Orthorhombic Bi2O5 from first principles

This crystal was derived from Sb2O5 (Pmmn) by replacing Sb by Bi.

How was it computed?
Structure relaxed by PBEsol in the program VASP. Relaxed separately: the machine-learned potential MACE-MPA-0.

Computing times, on virtual CPUs of a shared server
Method | k-points | One run
PBEsol (VASP) | 11×11×10 | 3.4 min on 6 CPUs
r2SCAN (VASP) | 11×11×10 | 5.9 min on 6 CPUs
MACE-MPA-0 | n/a | under 1 s on 1 CPU
One run is the wall time to compute the 7-atom cell from scratch, at fixed geometry with those k-points, plus any analysis of its bands, orbitals and charges, which differs between methods.

A machine-learned potential finds that this structure, once disturbed, distorts and gains at least 42 meV per atom. The density of states is a broadened average over interpolated bands, and can be 20% or more from the value at the Fermi level itself.

Where are the atoms?
The crystal is orthorhombic (Cmmm). Its primitive cell in extended XYZ format, in Å:
7
Lattice="2.096 -6.9943 0 2.096 6.9943 0 0 0 4.0446" pbc="T T T"
O 2.096 4.296 2.022
O 2.096 -4.296 2.022
O 2.096 1.662 0
O 2.096 -1.662 0
O 2.096 0 2.022
Bi 2.096 -2.076 2.022
Bi 2.096 2.076 2.022

What is known of its stability?
At 0 K, MACE-MPA-0 finds it unstable, with imaginary vibration at the zone centre (down to 77i cm⁻¹).

What does the calculation predict?
Method | Formation energy (eV/atom) | Volume per atom (Å³) | Bulk modulus (GPa) | Density of states at E_F (states/eV per atom)
PBEsol | −0.631 | 16.94 | n/a | 0.39
MACE-MPA-0 | −0.745 | 17.92 | 77 | n/a

It has no band gap in PBEsol, and the states at the Fermi level are mainly O p.